Relaxed structures: Ni4AgCuSn2

A uniaxial stress strained Ni4AgCuSn2 along [1-100]. Positive strain is tensile. Indices refer to the conventional cell of the ordered crystal (R-3m). On the cubic axes of the simpler crystal in which Cu and Ag aren't told apart, [1-100] is of the type <211>. The atoms and the rest of the lattice relaxed, so that the only stress is the imposed one.

Ni4AgCuSn2 (R-3m), relaxed in PBE (VASP):
{"group": "R-3m", "cell": {"a": 4.302, "c": 21.218}, "sites": [["Ag", "3a", 0, 0, 0], ["Cu", "3b", 0, 0, 0.5], ["Ni", "6c", 0, 0, 0.1282], ["Ni", "6c", 0, 0, 0.3808], ["Sn", "6c", 0, 0, 0.2497]]}

Ni4AgCuSn2 (R-3m), +0.8% uniaxial strain along [1-100], relaxed in PBE (VASP):
{"group": "C2/m", "cell": {"a": 7.511, "b": 4.274, "c": 7.543, "beta": 110.43}, "sites": [["Ag", "2a", 0, 0, 0], ["Cu", "2d", 0, 0.5, 0.5], ["Ni", "4i", 0.1182, 0.5, 0.8579], ["Ni", "4i", 0.1292, 0, 0.3845], ["Sn", "4i", 0.2485, 0, 0.7491]]}

Ni4AgCuSn2 (R-3m), +1.6% uniaxial strain along [1-100], relaxed in PBE (VASP):
{"group": "C2/m", "cell": {"a": 7.572, "b": 4.244, "c": 7.599, "beta": 111.62}, "sites": [["Ag", "2a", 0, 0, 0], ["Cu", "2d", 0, 0.5, 0.5], ["Ni", "4i", 0.1169, 0.5, 0.8582], ["Ni", "4i", 0.1306, 0, 0.3842], ["Sn", "4i", 0.2468, 0, 0.7487]]}

Ni4AgCuSn2 (R-3m), +2.4% uniaxial strain along [1-100], relaxed in PBE (VASP):
{"group": "C2/m", "cell": {"a": 7.633, "b": 4.212, "c": 7.664, "beta": 112.89}, "sites": [["Ag", "2a", 0, 0, 0], ["Cu", "2d", 0, 0.5, 0.5], ["Ni", "4i", 0.1159, 0.5, 0.8585], ["Ni", "4i", 0.1317, 0, 0.384], ["Sn", "4i", 0.2453, 0, 0.7482]]}

Ni4AgCuSn2 (R-3m), +2.4% uniaxial strain along [1-100], other dimensions held, relaxed in PBE (VASP):
{"group": "C2/m", "cell": {"a": 7.63, "b": 4.302, "c": 7.516, "beta": 109.78}, "sites": [["Ag", "2a", 0, 0, 0], ["Cu", "2d", 0, 0.5, 0.5], ["Ni", "4i", 0.1197, 0.5, 0.858], ["Ni", "4i", 0.1268, 0, 0.3844], ["Sn", "4i", 0.2493, 0.5, 0.2504]]}
